Magnetic moments of KFe11O17 (R3m)

The starting structure is that of NaAl11O17 (R3m), with Al replaced by Fe, and Na replaced by K.

VASP relaxed the atoms and the lattice in PBE+U, with PBE PAW potentials (O, K_sv, Fe_pv), a 520 eV cutoff, Gaussian smearing of 0.05 eV, U = 5.3 eV on Fe d and 4×4×4 k-points along the computed cell's own vectors. r2SCAN was run once at that geometry, with no U, from the same starting spins. The spins are collinear and spin–orbit coupling is left out, so no moment has an orbital part. An atom's moment is the part within a sphere round it, so the atoms' moments needn't add up to the cell's. In a test, such moments on V to Ni lay typically 0.2 to 0.4 μB from measured ordered moments. In a test, a search of spin orders like the one below ended with antiparallel spins for three in four known antiferromagnets, and with parallel ones for seven in eight ferromagnets.

Computing times, on virtual CPUs of a shared Intel Xeon server
Method | k-points | Work | Runs | Total CPU time
PBE+U (VASP) | 4×4×4 | 1 cell of 29 atoms, relaxed | 7 | 7 h
r2SCAN (VASP) | 4×4×4 | 1 cell of 29 atoms, fixed geometry | 1 | 2.4 h
A total includes any relaxation, mostly from another method's geometry, and further runs for band edges, spin states, other properties or references, whose cells and meshes can differ.

The PBE+U formation energy is against the pure elements, each relaxed by the same method but with no U on Fe. It includes the fitted corrections of Wang et al. (2021) that the Materials Project uses: −0.687 eV for each O and −2.256 eV for each Fe. In a test on known compounds, such values lay typically 0.05 eV per atom from measured enthalpies, and over 0.18 in one case of ten. It doesn't show whether the crystal is stable against other compounds.

The crystal is trigonal, R3m (No. 160, hexagonal axes), with a = 6.004 Å, c = 36.314 Å. These and the sites are of the conventional cell, and the computed one has 29 atoms.

Element | Site | Position | Spin moment in PBE+U (μB) | Spin moment in r2SCAN (μB)
O | 3a | 0, 0, 0.7035 | 0.28 | 0.36
O | 3a | 0, 0, 0.9055 | −0.34 | −0.43
O | 9b | 0.1556, 0.3112, 0.0330 | 0.14 | 0.18
O | 9b | 0.5086, 0.0171, 0.2997 | −0.07 | −0.08
O | 9b | 0.1625, 0.3249, 0.2361 | −0.10 | −0.13
O | 9b | 0.5015, 0.0030, 0.0964 | 0.11 | 0.14
O | 3a | 0, 0, 0.5002 | 0.02 | 0.02
O | 3a | 0, 0, 0.2972 | −0.06 | −0.08
O | 3a | 0, 0, 0.0955 | 0.33 | 0.41
K | 3a | 0, 0, 0.1717 | 0.00 | 0.00
Fe | 9b | 0.3378, 0.1689, 0.0704 | 4.29 | 4.09
Fe | 3a | 0, 0, 1.0000 | −4.24 | −4.01
Fe | 3a | 0, 0, 0.5502 | 4.12 | 3.82
Fe | 3a | 0, 0, 0.4499 | −4.10 | −3.78
Fe | 3a | 0, 0, 0.6499 | 4.20 | 3.94
Fe | 3a | 0, 0, 0.3505 | 4.23 | 3.98
Fe | 9b | 0.3308, 0.1654, 0.2635 | −4.25 | −4.04

Property | Method and value
Net spin moment of the 29-atom cell | PBE+U gives 4.99 μB, r2SCAN gives 5.00 μB
Formation energy | PBE+U gives −1.715 eV/atom
Volume | PBE+U gives 13.03 Å³ per atom

In PBE+U the state given has antiparallel spins that don't cancel, and a gap at the computed k-points. Its spins started with sizes of 5 μB on Fe. The crystal was first relaxed from a start with parallel spins, and two other patterns of signs were then tried at that geometry. The lower lay 175 meV per atom of Fe below the first state, so it was relaxed in its turn and is the one given. The first had parallel spins, with a net moment of 55.00 μB for this cell. An order that wasn't tried may lie lower. The relaxation kept the symmetry of the atoms and their starting spins. Any distortions of under 0.02 Å were then averaged out.